Relaxed structures: IrRhAl2

Films of IrRhAl2 with (110) faces were cut to different thicknesses. Each has the bulk's composition, and bare surfaces. The in-plane lattice was held at the bulk's, and all atoms relaxed.

IrRhAl2 (Fm-3m), relaxed in r2SCAN:
{"group": "Fm-3m", "cell": {"a": 5.972}, "sites": [["Al", "8c", 0.25, 0.25, 0.25], ["Ir", "4b", 0, 0, 0.5], ["Rh", "4a", 0, 0, 0]]}

IrRhAl2 (Fm-3m), relaxed in PBEsol:
{"group": "Fm-3m", "cell": {"a": 5.963}, "sites": [["Al", "8c", 0.25, 0.25, 0.25], ["Ir", "4b", 0, 0, 0.5], ["Rh", "4a", 0, 0, 0]]}

IrRhAl2 (Fm-3m), relaxed in r2SCAN+SOC:
{"group": "Fm-3m", "cell": {"a": 5.972}, "sites": [["Al", "8c", 0.25, 0.25, 0.25], ["Ir", "4b", 0, 0, 0.5], ["Rh", "4a", 0, 0, 0]]}

The (110) surface of IrRhAl2 (Fm-3m), 4.2 Å film, relaxed in r2SCAN:
8
Lattice="4.223 0 0 0 5.9722 0 0 0 15.1083" pbc="T T F"
Al 0 1.452 6.504
Rh 2.111 2.986 6.484
Al 0 4.521 6.504
Ir 2.111 0 6.589
Ir 0 2.986 8.519
Rh 0 0 8.624
Al 2.111 1.535 8.604
Al 2.111 4.438 8.604

The (110) surface of IrRhAl2 (Fm-3m), 4.2 Å film, relaxed in PBEsol:
8
Lattice="4.2165 0 0 0 5.963 0 0 0 15.1083" pbc="T T F"
Al 0 1.453 6.479
Rh 2.108 2.982 6.502
Al 0 4.51 6.479
Ir 2.108 0 6.602
Ir 0 2.982 8.506
Rh 0 0 8.607
Al 2.108 1.528 8.63
Al 2.108 4.435 8.63

The (110) surface of IrRhAl2 (Fm-3m), 4.2 Å film, relaxed in r2SCAN+SOC:
8
Lattice="4.223 0 0 0 5.9722 0 0 0 15.1083" pbc="T T F"
Al 0 1.454 6.502
Rh 2.111 2.986 6.489
Al 0 4.518 6.502
Ir 2.111 0 6.584
Ir 0 2.986 8.524
Rh 0 0 8.619
Al 2.111 1.532 8.607
Al 2.111 4.44 8.607

The (110) surface of IrRhAl2 (Fm-3m), 6.3 Å film, relaxed in r2SCAN:
12
Lattice="4.223 0 0 0 5.9722 0 0 0 17.2166" pbc="T T F"
Al 0 1.475 6.452
Al 0 4.497 6.452
Ir 2.111 0 6.59
Rh 2.111 2.986 6.576
Rh 0 0 8.608
Al 2.111 1.491 8.608
Ir 0 2.986 8.608
Al 2.111 4.481 8.608
Ir 2.111 0 10.627
Rh 2.111 2.986 10.64
Al 0 1.475 10.765
Al 0 4.497 10.765

The (110) surface of IrRhAl2 (Fm-3m), 6.3 Å film, relaxed in PBEsol:
12
Lattice="4.2165 0 0 0 5.963 0 0 0 17.2166" pbc="T T F"
Al 0 1.475 6.445
Al 0 4.488 6.445
Ir 2.108 0 6.594
Rh 2.108 2.982 6.584
Rh 0 0 8.608
Al 2.108 1.488 8.608
Ir 0 2.982 8.608
Al 2.108 4.475 8.608
Ir 2.108 0 10.623
Rh 2.108 2.982 10.633
Al 0 1.475 10.772
Al 0 4.488 10.772

The (110) surface of IrRhAl2 (Fm-3m), 6.3 Å film, relaxed in r2SCAN+SOC:
12
Lattice="4.223 0 0 0 5.9722 0 0 0 17.2166" pbc="T T F"
Al 0 1.476 6.449
Al 0 4.496 6.449
Ir 2.111 0 6.586
Rh 2.111 2.986 6.577
Rh 0 0 8.608
Al 2.111 1.491 8.608
Ir 0 2.986 8.608
Al 2.111 4.481 8.608
Ir 2.111 0 10.63
Rh 2.111 2.986 10.64
Al 0 1.476 10.768
Al 0 4.496 10.768

The (110) surface of IrRhAl2 (Fm-3m), 8.4 Å film, relaxed in r2SCAN:
16
Lattice="4.223 0 0 0 5.9722 0 0 0 19.3249" pbc="T T F"
Al 0 1.475 6.428
Al 0 4.498 6.428
Ir 2.111 0 6.594
Rh 2.111 2.986 6.578
Al 2.111 1.489 8.589
Ir 0 2.986 8.627
Al 2.111 4.483 8.589
Rh 0 0 8.66
Ir 2.111 0 10.698
Al 0 1.497 10.736
Rh 2.111 2.986 10.665
Al 0 4.475 10.736
Rh 0 0 12.747
Ir 0 2.986 12.731
Al 2.111 1.512 12.897
Al 2.111 4.461 12.897

The (110) surface of IrRhAl2 (Fm-3m), 8.4 Å film, relaxed in PBEsol:
16
Lattice="4.2165 0 0 0 5.963 0 0 0 19.3249" pbc="T T F"
Al 0 1.474 6.419
Al 0 4.489 6.419
Ir 2.108 0 6.601
Rh 2.108 2.982 6.589
Al 2.108 1.486 8.597
Ir 0 2.982 8.625
Al 2.108 4.477 8.597
Rh 0 0 8.658
Ir 2.108 0 10.699
Al 0 1.495 10.728
Rh 2.108 2.982 10.667
Al 0 4.468 10.728
Rh 0 0 12.736
Ir 0 2.982 12.724
Al 2.108 1.507 12.906
Al 2.108 4.456 12.906

The (110) surface of IrRhAl2 (Fm-3m), 8.4 Å film, relaxed in r2SCAN+SOC:
16
Lattice="4.223 0 0 0 5.9722 0 0 0 19.3249" pbc="T T F"
Al 0 1.474 6.429
Al 0 4.498 6.429
Ir 2.111 0 6.589
Rh 2.111 2.986 6.576
Al 2.111 1.489 8.588
Ir 0 2.986 8.628
Al 2.111 4.483 8.588
Rh 0 0 8.66
Ir 2.111 0 10.697
Al 0 1.497 10.737
Rh 2.111 2.986 10.665
Al 0 4.475 10.737
Rh 0 0 12.749
Ir 0 2.986 12.736
Al 2.111 1.512 12.896
Al 2.111 4.46 12.896

The (110) surface of IrRhAl2 (Fm-3m), 10.5 Å film, relaxed in r2SCAN:
20
Lattice="4.223 0 0 0 5.9722 0 0 0 21.4332" pbc="T T F"
Al 0 1.475 6.408
Al 0 4.498 6.408
Ir 2.111 0 6.595
Rh 2.111 2.986 6.584
Al 2.111 1.492 8.582
Ir 0 2.986 8.636
Al 2.111 4.48 8.582
Rh 0 0 8.659
Ir 2.111 0 10.717
Al 0 1.498 10.717
Rh 2.111 2.986 10.717
Al 0 4.475 10.717
Rh 0 0 12.775
Ir 0 2.986 12.797
Al 2.111 1.492 12.852
Al 2.111 4.48 12.852
Ir 2.111 0 14.839
Rh 2.111 2.986 14.849
Al 0 1.475 15.025
Al 0 4.498 15.025

The (110) surface of IrRhAl2 (Fm-3m), 10.5 Å film, relaxed in PBEsol:
20
Lattice="4.2165 0 0 0 5.963 0 0 0 21.4332" pbc="T T F"
Al 0 1.475 6.403
Al 0 4.488 6.403
Ir 2.108 0 6.603
Rh 2.108 2.982 6.595
Al 2.108 1.489 8.589
Ir 0 2.982 8.638
Al 2.108 4.474 8.589
Rh 0 0 8.66
Ir 2.108 0 10.717
Al 0 1.495 10.717
Rh 2.108 2.982 10.717
Al 0 4.468 10.717
Rh 0 0 12.773
Al 2.108 1.489 12.844
Ir 0 2.982 12.795
Al 2.108 4.474 12.844
Ir 2.108 0 14.83
Rh 2.108 2.982 14.838
Al 0 1.475 15.03
Al 0 4.488 15.03

The (110) surface of IrRhAl2 (Fm-3m), 10.5 Å film, relaxed in r2SCAN+SOC:
20
Lattice="4.223 0 0 0 5.9722 0 0 0 21.4332" pbc="T T F"
Al 0 1.474 6.407
Al 0 4.498 6.407
Ir 2.111 0 6.592
Rh 2.111 2.986 6.584
Al 2.111 1.492 8.582
Ir 0 2.986 8.635
Al 2.111 4.48 8.582
Rh 0 0 8.658
Ir 2.111 0 10.717
Al 0 1.498 10.717
Rh 2.111 2.986 10.717
Al 0 4.474 10.717
Rh 0 0 12.775
Ir 0 2.986 12.799
Al 2.111 1.492 12.851
Al 2.111 4.48 12.851
Ir 2.111 0 14.842
Rh 2.111 2.986 14.849
Al 0 1.474 15.027
Al 0 4.498 15.027
